Crystal record: MgScRhZn (F-43m)

MgScRhZn was modelled from MgScAgZn (F-43m) by replacing Ag by Rh.

How was it computed?
r2SCAN: meta-GGA DFT, gave the structure
PBEsol: plane-wave DFT, relaxed for itself
PET-OMat-S: machine-learned potential, relaxed for itself

Computing times, on virtual CPUs of a shared AMD EPYC server
Method | k-points | One run
r2SCAN | 10×10×10 | 22 s on 1 CPU
PBEsol | 10×10×10 | 19 s on 1 CPU
r2SCAN+D3(BJ) | 10×10×10 | 12 s on 1 CPU
HSE06 | 8×8×8 | 39 s on 4 CPUs
PET-OMat-S | n/a | under 1 s on 1 CPU
One run is the wall time to compute the 4-atom cell from scratch, at fixed geometry with those k-points, plus any analysis of its bands, orbitals and charges, which differs between methods.

The plasma energy is the unscreened one, from the bands' slopes on the Fermi surface, which was sampled on a fine grid of its own, and not on the k-mesh. It is not the plasmon's energy, which is shifted by transitions between bands. Among metals that have been measured, Drude fits to optical data mostly come within 10% of such values for simple and noble metals. They are up to about 40% lower for transition metals and their compounds, and lower still for strongly correlated ones. The resistivity is only the part that phonons cause in a perfect, ordered crystal, by the Boltzmann equation with harmonic phonons and no thermal expansion. In tests, half of 74 compounds measured 1.1 to 2 times r2SCAN's value, or 1.2 to 2.1 times PBEsol's, in part from their defects. A quarter measured more, carbides often several times as much, and a few about a third less than was computed.

Where are the atoms?
The crystal is cubic, F-43m (No. 216), with a = 6.420 Å. Its sites are Mg 4b (0, 0, 1/2); Sc 4a (0, 0, 0); Zn 4d (1/4, 1/4, 3/4); Rh 4c (1/4, 1/4, 1/4).

What is known of its stability?
At 0 K, r2SCAN finds no imaginary vibration in a supercell of 256 atoms.

What does the calculation predict?
Property | r2SCAN | PBEsol | PET-OMat-S
Formation energy (eV/atom) | −0.539 | −0.486 | −0.501
Volume per atom (Å³) | 16.54 | 16.25 | 16.96
Resistivity from phonons at 300 K (mean over directions), in μΩ cm | 14.1 | 14.7 | n/a
Drude plasma energy (mean over directions), in eV | 5.99 | 5.88 | n/a

It has no band gap in r2SCAN. It has none in HSE06 either.